Relaxed structures: BiSeI

In BiSeI, a fraction x of the I atoms was replaced by Cl. Every composition used one cell of 12 atoms with 4 of these sites, and the atoms and the lattice relaxed.

BiSeI (Cmc21), relaxed in r2SCAN+D3(BJ) (our DFT code):
{"group": "Cmc2_1", "cell": {"a": 4.215, "b": 7.298, "c": 13.589}, "sites": [["Bi", "4a", 0, 0.333, 0.5017], ["I", "4a", 0, 0.0003, 0.8439], ["Se", "4a", 0, 0.3336, 0.1116]]}

BiSeI (Cmc21), relaxed in rVV10 (our DFT code):
{"group": "Cmc2_1", "cell": {"a": 4.283, "b": 7.414, "c": 13.378}, "sites": [["Bi", "4a", 0, 0.1669, 0.0022], ["I", "4a", 0, 0.4998, 0.3386], ["Se", "4a", 0, 0.1665, 0.6164]]}

BiSeI (Cmc21), relaxed in r2SCAN+D3(BJ)-ATM (our DFT code):
{"group": "Cmc2_1", "cell": {"a": 4.221, "b": 7.308, "c": 13.665}, "sites": [["Bi", "4a", 0, 0.333, 0.5017], ["I", "4a", 0, 0.0003, 0.8448], ["Se", "4a", 0, 0.3337, 0.1108]]}

BiSeI (Cmc21), relaxed in LDA (CP2K):
{"group": "Cmc2_1", "cell": {"a": 4.165, "b": 7.209, "c": 13.05}, "sites": [["Bi", "4a", 0, 0.1672, 0.0016], ["I", "4a", 0, 0.4994, 0.3381], ["Se", "4a", 0, 0.1662, 0.6175]]}

Bi4Se4I3Cl (Cm), relaxed in rVV10 (our DFT code):
{"group": "Cm", "cell": {"a": 27.436, "b": 4.255, "c": 7.343, "beta": 105.49}, "sites": [["Bi", "2a", 0.251, 0, 0.9171], ["Bi", "2a", 0.2536, 0.5, 0.4219], ["Bi", "2a", 0.4958, 0, 0.8319], ["Bi", "2a", 0.4981, 0.5, 0.3284], ["Cl", "2a", 0.4307, 0.5, 0.9329], ["I", "2a", 0.168, 0.5, 0.6667], ["I", "2a", 0.1695, 0, 0.1737], ["I", "2a", 0.415, 0, 0.4092], ["Se", "2a", 0.0546, 0, 0.7236], ["Se", "2a", 0.0566, 0.5, 0.2206], ["Se", "2a", 0.3098, 0.5, 0.1388], ["Se", "2a", 0.3116, 0, 0.6495]]}

Bi2Se2ICl (Cm), relaxed in rVV10 (our DFT code):
{"group": "Cm", "cell": {"a": 27.049, "b": 4.226, "c": 7.267, "beta": 105.0}, "sites": [["Bi", "2a", 0.0012, 0.5, 0.8352], ["Bi", "2a", 0.0022, 0, 0.3331], ["Bi", "2a", 0.2492, 0, 0.9203], ["Bi", "2a", 0.2547, 0.5, 0.4176], ["Cl", "2a", 0.0688, 0, 0.0622], ["Cl", "2a", 0.3207, 0, 0.3131], ["I", "2a", 0.0864, 0.5, 0.5829], ["I", "2a", 0.3349, 0.5, 0.8447], ["Se", "2a", 0.1899, 0.5, 0.0338], ["Se", "2a", 0.1941, 0, 0.5219], ["Se", "2a", 0.4418, 0.5, 0.6068], ["Se", "2a", 0.4418, 0, 0.1139]]}

Bi2Se2ICl (Cm), relaxed in r2SCAN+D3(BJ)-ATM (our DFT code):
{"group": "Cm", "cell": {"a": 27.704, "b": 4.165, "c": 7.162, "beta": 104.59}, "sites": [["Bi", "2a", 0.0015, 0.5, 0.8352], ["Bi", "2a", 0.0023, 0, 0.3334], ["Bi", "2a", 0.2504, 0, 0.9207], ["Bi", "2a", 0.2536, 0.5, 0.4179], ["Cl", "2a", 0.0658, 0, 0.0612], ["Cl", "2a", 0.3169, 0, 0.3123], ["I", "2a", 0.0833, 0.5, 0.5787], ["I", "2a", 0.3323, 0.5, 0.8407], ["Se", "2a", 0.1935, 0.5, 0.0341], ["Se", "2a", 0.1963, 0, 0.5264], ["Se", "2a", 0.4448, 0, 0.1146], ["Se", "2a", 0.4449, 0.5, 0.6103]]}

Bi2Se2ICl (Cm), relaxed in LDA (CP2K):
{"group": "Cm", "cell": {"a": 26.443, "b": 4.109, "c": 7.062, "beta": 104.97}, "sites": [["Bi", "2a", 0.0014, 0.5, 0.8358], ["Bi", "2a", 0.0024, 0, 0.3336], ["Bi", "2a", 0.2496, 0, 0.9201], ["Bi", "2a", 0.2544, 0.5, 0.4178], ["Cl", "2a", 0.0693, 0, 0.0637], ["Cl", "2a", 0.3209, 0, 0.3137], ["I", "2a", 0.0867, 0.5, 0.5829], ["I", "2a", 0.3354, 0.5, 0.8445], ["Se", "2a", 0.1896, 0.5, 0.0318], ["Se", "2a", 0.1932, 0, 0.5216], ["Se", "2a", 0.4411, 0, 0.1128], ["Se", "2a", 0.4414, 0.5, 0.6074]]}

Bi4Se4ICl3 (Cm), relaxed in rVV10 (our DFT code):
{"group": "Cm", "cell": {"a": 26.11, "b": 4.2, "c": 7.245, "beta": 106.07}, "sites": [["Bi", "2a", 0.007, 0.5, 0.838], ["Bi", "2a", 0.011, 0, 0.3448], ["Bi", "2a", 0.2462, 0, 0.916], ["Bi", "2a", 0.2485, 0.5, 0.4131], ["Cl", "2a", 0.0774, 0, 0.0681], ["Cl", "2a", 0.0794, 0.5, 0.5854], ["Cl", "2a", 0.3187, 0, 0.3173], ["I", "2a", 0.3355, 0.5, 0.8412], ["Se", "2a", 0.184, 0.5, 0.0203], ["Se", "2a", 0.1858, 0, 0.5171], ["Se", "2a", 0.4449, 0.5, 0.6038], ["Se", "2a", 0.4473, 0, 0.1207]]}

BiSeCl (Cmc21), relaxed in r2SCAN+D3(BJ) (our DFT code):
{"group": "Cmc2_1", "cell": {"a": 4.101, "b": 7.101, "c": 12.274}, "sites": [["Bi", "4a", 0, 0.333, 0.4907], ["Cl", "4a", 0, 0.0003, 0.8493], ["Se", "4a", 0, 0.3336, 0.1172]]}

BiSeCl (Cmc21), relaxed in rVV10 (our DFT code):
{"group": "Cmc2_1", "cell": {"a": 4.169, "b": 7.217, "c": 12.056}, "sites": [["Bi", "4a", 0, 0.3331, 0.4908], ["Cl", "4a", 0, 0.0003, 0.8443], ["Se", "4a", 0, 0.3335, 0.1221]]}

BiSeCl (Cmc21), relaxed in r2SCAN+D3(BJ)-ATM (our DFT code):
{"group": "Cmc2_1", "cell": {"a": 4.105, "b": 7.108, "c": 12.342}, "sites": [["Bi", "4a", 0, 0.333, 0.4907], ["Cl", "4a", 0, 0.0003, 0.85], ["Se", "4a", 0, 0.3335, 0.1164]]}

BiSeCl (Cmc21), relaxed in LDA (CP2K):
{"group": "Cmc2_1", "cell": {"a": 4.052, "b": 7.015, "c": 11.707}, "sites": [["Bi", "4a", 0, 0.3332, 0.491], ["Cl", "4a", 0, 0.0002, 0.8416], ["Se", "4a", 0, 0.3334, 0.1245]]}
